Relaxed structures from a DFT study of P on O's site in HfO2 (P42/nmc)

They can include metastable forms and reference structures, such as a clean host or a free molecule. Learned potentials proposed many of the starting structures, and made any amorphous part.

A periodic cell (20 Hf, 39 O and 1 P atoms, atomic moments summing to 0.7 μB), relaxed in HSE06:
60
Lattice="3.5764 7.1528 -5.2019 3.5764 7.1528 5.2019 7.1528 -3.5764 -5.2019" pbc="T T T"
O 9.54 2.524 -7.941
O 7.973 4.45 -7.649
Hf 6.294 4.361 -6.473
Hf 9.725 4.429 -6.493
Hf 9.872 7.933 -6.289
O 6.761 6.192 -5.83
O 6.164 2.558 -5.553
O 10.033 2.724 -5.429
O 13.295 9.773 -5.377
O 9.822 6.12 -5.347
O 8.059 4.324 -4.982
O 4.537 4.51 -5.039
O 8.198 8.044 -4.986
O 8.283 1.035 -4.798
P 4.866 8.027 -4.788
O 11.439 7.985 -4.738
Hf 4.485 2.62 -4.023
Hf 7.9 6.233 -4.03
Hf 7.96 9.831 -4.01
Hf 11.494 9.917 -4.028
Hf 7.902 -0.564 -3.748
Hf 8.097 2.767 -3.726
Hf 4.159 5.976 -3.704
Hf 11.496 6.229 -3.7
O 6.154 5.905 -3.112
O 2.706 2.507 -3.049
O 6.231 2.931 -3.023
O 9.781 9.668 -2.922
O 6.218 10.051 -2.949
O 9.94 2.727 -2.794
O 9.633 6.207 -2.777
O 6.247 -0.939 -2.678
O 4.729 0.982 -2.479
O 7.8 7.987 -2.477
O 8.184 11.706 -2.406
O 4.296 4.415 -2.337
O 8.058 4.371 -2.297
O 8.021 1.012 -2.204
O 4.388 7.801 -2.22
O 11.524 7.7 -2.091
Hf 2.882 0.93 -1.539
Hf 9.591 7.995 -1.454
Hf 6.152 4.461 -1.442
Hf 6.423 11.675 -1.389
Hf 2.558 4.512 -1.204
Hf 9.758 4.509 -1.232
Hf 6.141 8.095 -1.226
O 3.071 2.733 -0.482
O 6.181 6.25 -0.458
O 6.365 2.704 -0.356
O 6.386 9.929 -0.4
O 9.887 6.382 -0.122
O 7.958 7.99 0.137
O 8.105 4.567 0.233
O 4.631 4.472 0.263
O 4.621 8.119 0.375
Hf 4.533 6.245 1.2
Hf 8.123 6.298 1.307
O 6.313 6.559 2.114
O 4.44 8.205 3.082

A periodic cell (20 Hf, 39 O and 1 P atoms, charge -1), relaxed in HSE06:
60
Lattice="3.5764 7.1528 -5.2019 3.5764 7.1528 5.2019 7.1528 -3.5764 -5.2019" pbc="T T T"
O 9.859 2.526 -8.077
O 8.247 4.516 -7.618
Hf 6.458 4.477 -6.639
Hf 9.932 4.354 -6.425
O 9.69 6.209 -5.655
O 9.805 2.547 -5.508
O 6.186 2.772 -5.488
O 6.29 6.114 -5.378
O 7.948 0.859 -4.963
O 8.095 4.387 -5.011
O 7.994 7.966 -4.961
O 11.396 7.983 -4.871
O 4.189 4.425 -4.768
Hf 8.034 6.179 -3.988
Hf 8.15 9.743 -4.003
Hf 11.679 9.815 -3.986
Hf 8.038 2.68 -3.908
Hf 11.644 6.21 -3.931
Hf 4.464 2.63 -3.778
Hf 8.281 -0.676 -3.674
Hf 4.6 6.018 -3.696
O 6.318 -0.556 -3.06
O 9.803 6.025 -3.064
O 9.84 2.782 -2.976
O 6.274 2.495 -2.941
O 9.873 9.969 -2.882
O 2.639 2.764 -2.83
O 6.335 6.295 -2.733
O 6.5 9.988 -2.748
O 7.879 4.363 -2.418
O 8.122 8.098 -2.421
O 8.159 0.929 -2.279
O 4.415 1.011 -2.306
O 11.508 7.981 -2.318
O 4.517 4.404 -2.185
O 4.55 8.24 -2.167
O 8.125 11.95 -2.103
Hf 9.777 4.454 -1.586
Hf 6.275 0.865 -1.381
Hf 2.574 4.402 -1.354
Hf 6.381 8.083 -1.303
Hf 2.665 0.813 -1.221
Hf 9.786 8.122 -1.247
Hf 6.359 11.625 -1.206
Hf 6.27 4.536 -1.11
O 9.312 6.288 -0.597
O 9.361 2.659 -0.46
O 6.159 2.636 -0.32
O 2.809 2.733 -0.193
O 6.197 6.38 -0.195
O 6.086 9.805 -0.235
P 0.578 0.905 0.33
O 7.784 4.473 0.333
O 4.276 8.003 0.329
O 7.98 8.146 0.256
O 4.653 4.485 0.457
Hf 8.153 6.269 1.218
Hf 4.583 6.269 1.401
O 6.409 6.27 2.395
O 4.563 8.017 2.784

A periodic cell (20 Hf and 40 O atoms), relaxed in DD-RSH-CAM:
60
Lattice="3.5764 7.1528 -5.2019 3.5764 7.1528 5.2019 7.1528 -3.5764 -5.2019" pbc="T T T"
O 9.834 2.683 -8.111
O 8.047 4.473 -7.492
Hf 6.256 4.472 -6.506
Hf 9.838 4.472 -6.503
O 6.257 2.683 -5.513
O 9.839 2.682 -5.512
O 6.26 6.259 -5.511
O 9.836 6.258 -5.503
O 13.415 9.834 -5.512
O 8.047 0.895 -4.893
O 4.469 4.471 -4.901
O 8.046 4.47 -4.893
O 8.05 8.046 -4.891
O 11.623 8.048 -4.893
Hf 8.046 -0.893 -3.899
Hf 4.472 2.684 -3.903
Hf 8.046 2.682 -3.9
Hf 4.468 6.258 -3.902
Hf 8.048 6.257 -3.897
Hf 11.622 6.261 -3.899
Hf 8.048 9.837 -3.901
Hf 11.624 9.835 -3.9
O 6.259 -0.894 -2.902
O 2.683 2.685 -2.912
O 6.258 2.683 -2.911
O 9.834 2.683 -2.91
O 6.257 6.256 -2.912
O 9.836 6.258 -2.902
O 6.259 9.838 -2.912
O 9.836 9.836 -2.911
O 4.47 0.894 -2.291
O 8.047 0.891 -2.29
O 4.47 4.471 -2.3
O 8.048 4.473 -2.29
O 4.472 8.046 -2.292
O 8.047 8.046 -2.291
O 11.623 8.044 -2.29
O 8.046 11.623 -2.3
Hf 2.682 0.894 -1.302
Hf 6.258 0.893 -1.3
Hf 2.684 4.469 -1.303
Hf 6.258 4.473 -1.304
Hf 9.837 4.472 -1.299
Hf 6.259 8.047 -1.303
Hf 9.833 8.046 -1.3
Hf 6.26 11.621 -1.303
O 2.682 2.681 -0.309
O 6.256 2.683 -0.311
O 6.259 6.26 -0.309
O 9.836 6.259 -0.301
O 6.259 9.834 -0.309
O 0.891 0.895 0.31
O 4.469 4.471 0.301
O 8.046 4.47 0.309
O 4.467 8.047 0.31
O 8.049 8.046 0.311
Hf 4.468 6.256 1.301
Hf 8.049 6.256 1.303
O 6.258 6.256 2.29
O 4.471 8.046 2.909

A periodic cell (20 Hf, 39 O and 1 P atoms, charge +7), relaxed in DD-RSH-CAM:
60
Lattice="3.5764 7.1528 -5.2019 3.5764 7.1528 5.2019 7.1528 -3.5764 -5.2019" pbc="T T T"
O 9.86 3.26 -8.31
O 9.862 5.701 -8.29
O 7.826 4.508 -7.413
Hf 6.03 4.557 -6.499
Hf 9.605 4.493 -6.325
O 10.084 6.35 -5.557
O 9.789 2.629 -5.536
O 6.746 -1.407 -5.393
O 6.22 2.8 -5.362
O 6.182 6.278 -5.272
O 7.906 0.979 -5.042
O 8.075 8.113 -4.964
O 11.843 8.199 -5.003
O 8.229 4.592 -4.81
P 6.49 -2.66 -4.272
Hf 11.654 6.157 -4.076
Hf 8.15 -0.612 -3.861
Hf 4.425 2.664 -3.946
Hf 7.88 2.768 -3.9
Hf 4.593 6.041 -3.895
O 4.519 8.074 -3.877
Hf 7.928 6.399 -3.771
Hf 7.938 9.843 -3.82
Hf 11.443 9.794 -3.762
O 9.723 2.714 -2.881
O 9.843 6.359 -2.881
O 2.77 2.574 -2.722
O 6.119 2.728 -2.726
O 9.709 9.781 -2.722
O 6.207 9.85 -2.663
O 6.153 6.368 -2.602
O 7.946 11.645 -2.46
O 7.924 0.876 -2.408
O 4.317 4.581 -2.443
O 11.709 8.239 -2.386
O 4.591 0.628 -2.29
O 7.877 4.556 -2.327
O 8.036 8.026 -2.323
Hf 9.822 4.531 -1.809
Hf 2.797 0.883 -1.386
Hf 9.895 8.214 -1.358
Hf 6.064 4.473 -1.346
Hf 6.197 11.459 -1.325
Hf 2.629 4.33 -1.202
Hf 6.303 1.07 -1.131
Hf 6.459 7.874 -1.055
O 10.37 3.29 -0.217
O 2.518 2.601 -0.112
O 6.393 2.829 -0.089
O 4.483 7.93 -0.068
O 6.26 9.726 -0.137
O 6.355 6.071 -0.013
O 7.869 11.572 0.127
O 4.357 4.381 0.161
O 8.114 7.933 0.269
O 8.471 4.473 0.531
Hf 4.337 6.217 1.212
Hf 7.819 6.226 1.535
O 6.086 6.318 2.526
O 4.469 8.102 2.522

A periodic cell (20 Hf, 39 O and 1 P atoms, charge +6, atomic moments summing to 0.6 μB), relaxed in DD-RSH-CAM:
60
Lattice="3.5764 7.1528 -5.2019 3.5764 7.1528 5.2019 7.1528 -3.5764 -5.2019" pbc="T T T"
O 9.805 3.272 -8.44
O 7.835 4.465 -7.503
Hf 9.835 4.481 -6.473
Hf 6.175 4.615 -6.398
O 9.665 2.632 -5.602
O 10.105 6.348 -5.628
O 6.255 2.769 -5.397
O 6.136 6.432 -5.301
O 7.917 0.879 -4.98
O 8.113 4.613 -4.955
O 8.165 8.122 -4.989
O 11.895 8.205 -4.997
O 4.341 4.464 -4.943
P 6.367 -2.642 -4.402
Hf 4.49 2.599 -4.024
Hf 7.962 2.77 -4.009
Hf 11.718 6.208 -4.032
Hf 7.992 6.383 -3.896
Hf 8.153 -0.763 -3.79
Hf 4.58 6.159 -3.796
Hf 8.021 9.805 -3.802
Hf 11.417 9.769 -3.742
O 6.209 -1.441 -3.21
O 9.845 6.306 -2.968
O 9.806 2.673 -2.931
O 2.864 2.664 -2.753
O 6.104 2.73 -2.757
O 6.31 6.178 -2.743
O 9.719 9.664 -2.71
O 6.307 9.942 -2.732
O 7.962 0.799 -2.39
O 7.946 4.388 -2.417
O 4.605 8.039 -2.358
O 11.692 8.144 -2.389
O 4.61 0.622 -2.347
O 4.292 4.783 -2.29
O 7.983 7.978 -2.339
O 8.07 11.639 -2.349
Hf 9.867 4.506 -1.895
Hf 2.796 0.909 -1.457
Hf 6.126 4.455 -1.436
Hf 6.239 7.882 -1.253
Hf 9.837 8.124 -1.311
Hf 6.266 11.463 -1.331
Hf 6.319 1.072 -1.177
Hf 2.588 4.283 -1.153
O 10.443 3.34 -0.278
O 10.279 5.761 -0.291
O 6.271 9.691 -0.197
O 2.43 2.46 -0.108
O 6.395 2.831 -0.089
O 6.291 6.097 -0.106
O 4.278 4.345 0.24
O 4.394 7.924 0.195
O 8.242 7.907 0.242
O 8.403 4.458 0.398
Hf 4.427 6.135 1.243
Hf 7.808 6.258 1.439
O 6.117 6.322 2.472
O 4.587 8.198 2.666

A periodic cell (20 Hf, 39 O and 1 P atoms, charge +5), relaxed in DD-RSH-CAM:
60
Lattice="3.5764 7.1528 -5.2019 3.5764 7.1528 5.2019 7.1528 -3.5764 -5.2019" pbc="T T T"
O 9.779 3.029 -8.202
O 7.902 4.61 -7.519
Hf 9.843 4.46 -6.523
Hf 6.207 4.66 -6.397
O 10.1 6.311 -5.684
O 13.78 9.941 -5.733
O 9.804 2.665 -5.608
O 6.258 2.76 -5.419
O 6.065 6.498 -5.333
O 7.997 4.626 -4.972
O 7.989 0.947 -4.898
O 4.46 4.447 -4.923
O 8.22 8.133 -4.93
O 11.785 8.121 -4.9
P 6.479 -2.282 -4.46
Hf 4.47 2.627 -3.968
Hf 7.887 2.819 -3.992
Hf 11.666 6.175 -3.983
Hf 4.426 6.228 -3.869
Hf 7.953 6.377 -3.845
Hf 8.134 9.841 -3.799
Hf 8.343 -0.643 -3.656
Hf 11.527 9.76 -3.75
O 6.274 -1.238 -3.262
O 9.768 2.758 -3.106
O 9.808 6.16 -3.054
O 2.812 2.656 -2.753
O 6.148 2.696 -2.76
O 6.204 6.261 -2.766
O 9.805 9.715 -2.711
O 6.454 9.933 -2.674
O 7.894 4.444 -2.418
O 4.311 4.689 -2.364
O 4.585 8.192 -2.357
O 8.096 11.714 -2.37
O 4.592 0.668 -2.305
O 8.069 0.846 -2.288
O 8.052 7.938 -2.29
O 11.649 8.081 -2.325
Hf 9.804 4.346 -1.85
Hf 2.76 0.95 -1.432
Hf 6.081 4.497 -1.435
Hf 6.253 7.962 -1.25
Hf 9.85 8.122 -1.257
Hf 2.604 4.348 -1.19
Hf 6.356 11.589 -1.183
Hf 6.345 1.058 -1.129
O 10.246 5.941 -0.435
O 6.32 9.751 -0.156
O 2.469 2.532 -0.086
O 6.463 2.875 -0.111
O 6.345 6.112 -0.132
O 4.363 4.352 0.199
O 4.524 7.947 0.215
O 8.232 7.952 0.284
O 8.554 4.508 0.4
Hf 4.425 6.147 1.206
Hf 7.79 6.315 1.46
O 6.114 6.383 2.454
O 4.536 8.184 2.78

A periodic cell (20 Hf, 39 O and 1 P atoms, charge +4, atomic moments summing to 0.7 μB), relaxed in DD-RSH-CAM:
60
Lattice="3.5764 7.1528 -5.2019 3.5764 7.1528 5.2019 7.1528 -3.5764 -5.2019" pbc="T T T"
O 9.829 3.003 -8.218
O 7.941 4.628 -7.499
Hf 9.855 4.462 -6.601
Hf 6.223 4.626 -6.402
O 10.029 6.262 -5.732
O 9.91 2.698 -5.609
O 13.612 9.781 -5.634
O 6.267 2.708 -5.423
O 6.038 6.486 -5.341
O 8.109 0.973 -4.88
O 4.52 4.418 -4.929
O 7.905 4.597 -4.944
O 8.224 8.116 -4.926
O 11.657 8.06 -4.878
P 6.553 -2.051 -4.617
Hf 7.886 2.812 -3.951
Hf 4.454 2.621 -3.938
Hf 4.433 6.163 -3.88
Hf 11.672 6.159 -3.928
Hf 7.972 6.348 -3.841
Hf 8.165 9.827 -3.795
Hf 11.604 9.786 -3.844
Hf 8.383 -0.662 -3.644
O 6.257 -1.125 -3.303
O 9.772 2.751 -3.067
O 9.809 6.098 -3.127
O 6.164 2.674 -2.777
O 6.2 6.285 -2.764
O 9.868 9.777 -2.772
O 2.783 2.655 -2.75
O 6.491 9.828 -2.658
O 7.896 4.443 -2.382
O 4.334 4.637 -2.387
O 8.076 11.678 -2.368
O 4.566 0.705 -2.313
O 8.081 0.835 -2.259
O 8.101 7.937 -2.302
O 11.667 8.105 -2.324
O 4.569 8.212 -2.328
Hf 9.795 4.309 -1.722
Hf 2.754 0.941 -1.397
Hf 6.102 4.495 -1.426
Hf 9.869 8.144 -1.297
Hf 2.604 4.361 -1.172
Hf 6.279 7.977 -1.23
Hf 6.346 11.542 -1.202
Hf 6.35 1.018 -1.129
O 10.014 6.193 -0.576
O 6.486 2.876 -0.16
O 2.498 2.535 -0.095
O 6.331 6.09 -0.142
O 6.295 9.794 -0.141
O 4.367 4.336 0.203
O 4.622 7.955 0.289
O 8.084 7.993 0.278
O 8.567 4.594 0.422
Hf 4.4 6.137 1.198
Hf 7.776 6.327 1.452
O 6.097 6.357 2.46
O 4.516 8.201 2.914

A periodic cell (20 Hf, 39 O and 1 P atoms, charge +3), relaxed in DD-RSH-CAM:
60
Lattice="3.5764 7.1528 -5.2019 3.5764 7.1528 5.2019 7.1528 -3.5764 -5.2019" pbc="T T T"
O 9.621 2.527 -7.948
O 8.034 4.516 -7.712
Hf 6.344 4.315 -6.484
Hf 9.786 4.546 -6.534
O 6.758 6.146 -5.797
O 6.201 2.546 -5.48
O 10.022 2.774 -5.495
O 9.865 6.267 -5.469
O 13.418 9.942 -5.338
O 8.127 4.337 -5.052
O 8.136 8.107 -5.086
O 4.553 4.509 -5.026
O 8.315 0.961 -4.8
O 11.445 8.162 -4.79
Hf 7.998 6.218 -4.06
Hf 11.556 10.026 -4.013
Hf 4.464 2.654 -3.939
Hf 8.118 2.747 -3.827
Hf 11.641 6.404 -3.849
Hf 8.054 9.732 -3.844
Hf 4.291 6.036 -3.676
Hf 8.154 -0.581 -3.578
O 6.211 5.957 -3.144
O 6.272 2.79 -2.93
O 9.803 6.098 -2.901
O 9.834 9.761 -2.854
O 6.328 -0.917 -2.811
O 2.697 2.474 -2.782
O 9.941 2.806 -2.825
O 6.361 9.977 -2.632
O 4.762 0.923 -2.536
O 7.996 4.442 -2.48
O 7.902 7.946 -2.474
O 4.326 4.389 -2.374
O 8.224 11.759 -2.417
O 4.478 7.952 -2.299
O 8.13 1.009 -2.196
O 11.542 7.758 -2.159
Hf 3.052 0.732 -1.591
Hf 6.215 4.468 -1.52
Hf 9.666 8.008 -1.437
Hf 9.58 4.602 -1.342
Hf 6.507 11.772 -1.311
Hf 6.354 0.973 -1.155
Hf 2.567 4.59 -1.244
Hf 6.138 8.179 -1.097
O 5.892 6.179 -0.501
O 6.257 2.816 -0.259
O 9.675 6.387 -0.275
O 6.203 10.046 -0.142
P 1.124 0.946 0.127
O 2.286 2.113 0.117
O 7.994 4.6 0.094
O 7.828 8.056 0.169
O 4.067 4.22 0.258
O 4.596 8.126 0.471
Hf 4.481 6.126 1.1
Hf 8.201 6.32 1.27
O 6.295 6.58 2.072
O 4.488 8.032 3.724

A periodic cell (20 Hf, 39 O and 1 P atoms, charge +2, atomic moments summing to 0.7 μB), relaxed in DD-RSH-CAM:
60
Lattice="3.5764 7.1528 -5.2019 3.5764 7.1528 5.2019 7.1528 -3.5764 -5.2019" pbc="T T T"
O 9.531 2.535 -7.899
O 7.975 4.49 -7.668
Hf 6.255 4.433 -6.525
Hf 9.735 4.423 -6.501
O 5.955 2.62 -5.699
O 6.743 6.211 -5.745
O 10.016 2.682 -5.388
O 9.866 6.189 -5.413
O 13.355 9.898 -5.323
O 8.189 8.121 -5.065
O 8.081 4.328 -5.038
O 4.482 4.554 -5.028
O 8.105 1.149 -4.923
O 11.601 8.05 -4.875
Hf 4.481 2.628 -4.059
Hf 7.943 6.204 -4.007
Hf 11.516 9.973 -4.049
Hf 11.608 6.328 -3.863
Hf 7.879 9.788 -3.883
Hf 7.957 -0.47 -3.827
Hf 8.211 2.821 -3.735
Hf 4.19 5.987 -3.606
O 6.27 2.934 -3.139
O 6.156 5.896 -3.11
O 2.667 2.354 -2.959
O 9.781 9.648 -3.032
O 9.809 6.078 -2.847
O 6.146 9.832 -2.833
O 6.333 -0.942 -2.746
O 10.022 2.907 -2.747
O 4.802 0.968 -2.511
O 7.867 7.883 -2.47
O 4.242 4.325 -2.362
O 8.009 4.477 -2.388
O 8.085 11.638 -2.428
O 8.121 1.061 -2.301
O 4.389 7.698 -2.202
O 11.55 7.717 -2.212
Hf 3.087 0.902 -1.479
Hf 6.123 4.431 -1.507
Hf 9.668 8.016 -1.468
Hf 9.624 4.579 -1.265
Hf 6.395 11.743 -1.254
Hf 6.392 0.828 -1.162
Hf 2.522 4.498 -1.199
Hf 6.145 8.096 -1.208
O 6.539 2.719 -0.477
O 6.052 6.192 -0.461
O 2.684 2.67 -0.256
O 6.296 9.942 -0.304
O 9.877 6.405 -0.166
O 4.533 4.311 0.209
O 8.098 4.628 0.192
O 7.883 7.97 0.153
P 1.204 0.889 0.356
O 4.606 8.081 0.446
Hf 4.574 6.145 1.116
Hf 8.154 6.319 1.329
O 6.291 6.529 2.191
O 4.558 8.045 3.936

A periodic cell (20 Hf, 39 O and 1 P atoms, charge +1), relaxed in DD-RSH-CAM:
60
Lattice="3.5764 7.1528 -5.2019 3.5764 7.1528 5.2019 7.1528 -3.5764 -5.2019" pbc="T T T"
O 9.56 2.543 -7.936
O 7.997 4.479 -7.632
Hf 6.308 4.363 -6.479
Hf 9.767 4.44 -6.485
Hf 9.941 7.968 -6.29
O 6.776 6.168 -5.764
O 6.094 2.563 -5.587
O 10.075 2.717 -5.443
O 9.852 6.151 -5.367
O 13.267 9.782 -5.374
O 8.099 4.302 -4.98
O 4.51 4.508 -5.05
O 8.209 8.044 -4.989
O 8.297 1.062 -4.781
O 11.429 8.044 -4.738
Hf 4.469 2.629 -3.992
Hf 7.928 6.188 -3.986
Hf 7.979 9.834 -3.998
Hf 11.51 9.969 -4.012
Hf 11.569 6.328 -3.792
Hf 7.959 -0.544 -3.723
Hf 8.166 2.789 -3.69
Hf 4.165 5.974 -3.707
O 6.258 2.922 -3.059
O 6.134 5.883 -3.129
O 2.665 2.369 -2.987
O 9.795 9.672 -2.939
O 6.269 10.003 -2.889
O 10.017 2.869 -2.773
O 9.779 6.084 -2.785
O 6.292 -0.901 -2.677
O 4.785 0.996 -2.468
O 4.26 4.346 -2.375
O 7.846 7.878 -2.441
O 8.199 11.713 -2.426
O 8.013 4.438 -2.313
O 4.426 7.858 -2.256
O 8.095 1.043 -2.192
O 11.548 7.712 -2.108
Hf 6.108 4.46 -1.482
Hf 3.055 0.913 -1.42
Hf 9.631 7.994 -1.442
Hf 6.466 11.703 -1.365
Hf 2.562 4.515 -1.193
Hf 9.652 4.543 -1.184
Hf 6.156 8.125 -1.203
O 6.095 6.252 -0.479
O 3.033 2.735 -0.421
O 6.403 2.735 -0.377
O 6.272 9.973 -0.325
O 9.869 6.434 -0.105
O 4.625 4.432 0.231
O 7.896 8.009 0.172
P 1.19 0.885 0.344
O 8.107 4.623 0.25
O 4.601 8.116 0.444
Hf 4.591 6.205 1.148
Hf 8.154 6.35 1.356
O 6.312 6.598 2.162
O 4.551 8.117 3.856

A periodic cell (20 Hf, 39 O and 1 P atoms, atomic moments summing to 0.6 μB), relaxed in DD-RSH-CAM:
60
Lattice="3.5764 7.1528 -5.2019 3.5764 7.1528 5.2019 7.1528 -3.5764 -5.2019" pbc="T T T"
O 9.542 2.509 -7.961
O 7.979 4.433 -7.626
Hf 6.299 4.364 -6.476
Hf 9.73 4.428 -6.489
Hf 9.87 7.938 -6.288
O 6.762 6.191 -5.826
O 6.14 2.56 -5.575
O 10.05 2.722 -5.447
O 9.819 6.119 -5.36
O 13.298 9.774 -5.394
O 8.064 4.322 -4.963
O 4.524 4.501 -5.025
O 8.207 8.043 -4.976
O 8.287 1.052 -4.8
P 4.872 8.036 -4.768
O 11.436 7.978 -4.733
Hf 4.477 2.612 -4.03
Hf 7.899 6.237 -4.035
Hf 7.958 9.831 -4.019
Hf 11.494 9.909 -4.03
Hf 7.903 -0.536 -3.743
Hf 8.099 2.773 -3.71
Hf 4.159 5.962 -3.706
Hf 11.491 6.228 -3.696
O 2.702 2.505 -3.059
O 6.157 5.895 -3.116
O 6.224 2.93 -3.039
O 6.227 10.094 -2.974
O 9.778 9.658 -2.944
O 9.944 2.72 -2.81
O 9.627 6.202 -2.789
O 6.244 -0.935 -2.687
O 4.72 0.985 -2.462
O 7.787 7.989 -2.468
O 8.195 11.723 -2.388
O 4.297 4.426 -2.323
O 8.057 4.352 -2.271
O 8.017 1.006 -2.198
O 4.391 7.817 -2.199
O 11.514 7.696 -2.088
Hf 2.87 0.938 -1.546
Hf 9.578 7.991 -1.461
Hf 6.145 4.455 -1.447
Hf 6.427 11.673 -1.393
Hf 2.552 4.515 -1.215
Hf 9.753 4.509 -1.229
Hf 6.138 8.084 -1.214
O 3.082 2.743 -0.497
O 6.179 6.24 -0.46
O 6.382 2.707 -0.371
O 6.396 9.921 -0.421
O 9.886 6.385 -0.132
O 7.955 7.983 0.152
O 4.644 4.469 0.279
O 8.123 4.569 0.258
O 4.626 8.118 0.391
Hf 4.534 6.244 1.2
Hf 8.128 6.301 1.311
O 6.315 6.555 2.118
O 4.433 8.212 3.083

A periodic cell (20 Hf, 39 O and 1 P atoms, charge -1), relaxed in DD-RSH-CAM:
60
Lattice="3.5764 7.1528 -5.2019 3.5764 7.1528 5.2019 7.1528 -3.5764 -5.2019" pbc="T T T"
O 9.85 2.504 -8.096
O 8.25 4.504 -7.607
Hf 6.459 4.475 -6.644
Hf 9.934 4.358 -6.415
O 9.681 6.212 -5.658
O 9.806 2.546 -5.523
O 6.196 2.766 -5.505
O 6.313 6.118 -5.399
O 8.096 4.383 -4.999
O 7.953 0.864 -4.943
O 7.996 7.964 -4.939
O 11.39 7.981 -4.854
O 4.206 4.412 -4.776
Hf 8.037 6.172 -3.99
Hf 8.152 9.749 -4.005
Hf 11.678 9.811 -3.99
Hf 8.043 2.684 -3.903
Hf 11.642 6.212 -3.927
Hf 4.462 2.623 -3.773
Hf 8.268 -0.663 -3.667
Hf 4.59 5.999 -3.696
O 6.305 -0.545 -3.058
O 9.802 6.018 -3.064
O 6.275 2.488 -2.956
O 9.843 2.79 -2.983
O 2.639 2.774 -2.852
O 9.873 9.976 -2.899
O 6.333 6.303 -2.759
O 6.494 9.999 -2.768
O 7.879 4.36 -2.398
O 8.117 8.114 -2.402
O 8.155 0.92 -2.26
O 4.416 1.033 -2.285
O 11.501 7.968 -2.296
O 4.52 4.419 -2.179
O 4.542 8.241 -2.147
O 8.125 11.955 -2.1
Hf 9.781 4.449 -1.589
Hf 6.272 0.867 -1.379
Hf 2.573 4.403 -1.364
Hf 6.373 8.086 -1.305
Hf 2.673 0.815 -1.219
Hf 9.783 8.119 -1.25
Hf 6.358 11.615 -1.208
Hf 6.269 4.535 -1.106
O 9.313 6.292 -0.593
O 9.358 2.644 -0.465
O 6.156 2.639 -0.333
O 6.075 9.804 -0.25
O 2.827 2.737 -0.217
O 6.195 6.383 -0.21
P 0.578 0.9 0.33
O 7.788 4.473 0.336
O 4.269 8.004 0.345
O 7.973 8.143 0.272
O 4.666 4.492 0.466
Hf 8.153 6.264 1.213
Hf 4.588 6.274 1.405
O 6.414 6.274 2.38
O 4.57 8.012 2.796

A periodic cell (20 Hf and 40 O atoms), relaxed in DD-RSH-CAM:
60
Lattice="3.5764 7.1528 -5.2019 3.5764 7.1528 5.2019 7.1528 -3.5764 -5.2019" pbc="T T T"
O 9.785 2.721 -8.089
O 7.991 4.5 -7.484
Hf 6.211 4.482 -6.463
Hf 9.786 4.474 -6.526
O 6.248 2.673 -5.507
O 9.882 2.708 -5.495
O 9.854 6.237 -5.483
O 6.281 6.288 -5.492
O 13.422 9.819 -5.491
O 8.104 0.917 -4.882
O 4.516 4.49 -4.88
O 8.029 4.468 -4.885
O 11.624 8.038 -4.888
O 8.11 8.061 -4.87
Hf 8.005 -0.878 -3.902
Hf 4.429 2.691 -3.915
Hf 8.003 2.693 -3.87
Hf 4.427 6.273 -3.873
Hf 8.012 6.263 -3.895
Hf 11.587 6.261 -3.875
Hf 8.003 9.841 -3.867
Hf 11.588 9.835 -3.912
O 6.235 -0.918 -2.883
O 2.658 2.644 -2.901
O 6.21 2.706 -2.904
O 9.805 2.65 -2.895
O 6.233 6.229 -2.896
O 9.798 6.285 -2.88
O 9.812 9.811 -2.908
O 6.214 9.853 -2.903
O 4.453 0.858 -2.27
O 7.992 0.9 -2.287
O 4.412 4.485 -2.288
O 8.028 4.465 -2.281
O 4.451 8.023 -2.276
O 11.609 8.028 -2.282
O 7.999 8.052 -2.282
O 8.025 11.605 -2.283
Hf 2.636 0.898 -1.322
Hf 6.221 0.888 -1.254
Hf 2.644 4.476 -1.256
Hf 6.207 4.475 -1.327
Hf 6.219 8.044 -1.252
Hf 9.795 8.055 -1.323
Hf 6.211 11.631 -1.32
Hf 9.794 4.479 -1.243
O 2.679 2.667 -0.299
O 6.309 2.705 -0.308
O 6.271 6.229 -0.292
O 9.873 6.293 -0.288
O 6.298 9.86 -0.305
O 0.869 0.899 0.318
O 4.455 4.458 0.313
O 8.117 4.482 0.329
O 8.027 8.04 0.329
O 4.555 8.056 0.33
Hf 4.428 6.26 1.297
Hf 8.001 6.261 1.339
O 6.206 6.273 2.314
O 4.413 8.047 2.919

A periodic cell (20 Hf, 39 O and 1 P atoms, charge +4, atomic moments summing to 0.8 μB), relaxed in r2SCAN:
60
Lattice="3.5764 7.1528 -5.2019 3.5764 7.1528 5.2019 7.1528 -3.5764 -5.2019" pbc="T T T"
O 9.817 3.004 -8.199
O 7.941 4.626 -7.506
Hf 9.845 4.463 -6.578
Hf 6.219 4.621 -6.41
O 10.031 6.277 -5.725
O 9.883 2.688 -5.596
O 13.613 9.797 -5.623
O 6.265 2.714 -5.411
O 6.055 6.492 -5.327
O 7.939 4.591 -4.959
O 8.22 8.119 -4.952
O 8.076 0.951 -4.899
O 4.524 4.425 -4.931
O 11.668 8.07 -4.89
P 6.571 -2.068 -4.616
Hf 7.893 2.798 -3.954
Hf 4.455 2.622 -3.939
Hf 4.426 6.191 -3.883
Hf 11.673 6.173 -3.928
Hf 7.97 6.348 -3.857
Hf 8.163 9.826 -3.799
Hf 11.602 9.8 -3.842
Hf 8.384 -0.671 -3.627
O 6.257 -1.127 -3.283
O 9.772 2.72 -3.055
O 9.813 6.092 -3.127
O 6.161 2.673 -2.763
O 6.205 6.288 -2.757
O 2.783 2.657 -2.736
O 9.864 9.799 -2.745
O 6.5 9.814 -2.637
O 7.89 4.446 -2.388
O 4.313 4.644 -2.397
O 8.074 11.684 -2.381
O 4.578 0.714 -2.334
O 8.084 0.864 -2.271
O 8.116 7.931 -2.322
O 11.662 8.086 -2.345
O 4.568 8.203 -2.333
Hf 9.791 4.315 -1.734
Hf 2.774 0.941 -1.394
Hf 6.082 4.498 -1.431
Hf 9.876 8.146 -1.289
Hf 2.591 4.348 -1.169
Hf 6.287 7.974 -1.23
Hf 6.348 11.554 -1.198
Hf 6.354 1.038 -1.137
O 10.039 6.192 -0.574
O 2.499 2.523 -0.076
O 6.479 2.89 -0.143
O 6.323 6.082 -0.132
O 6.291 9.795 -0.134
O 4.358 4.334 0.191
O 4.607 7.956 0.277
O 8.096 7.985 0.257
O 8.557 4.581 0.406
Hf 4.401 6.138 1.201
Hf 7.78 6.318 1.44
O 6.101 6.356 2.47
O 4.523 8.184 2.913
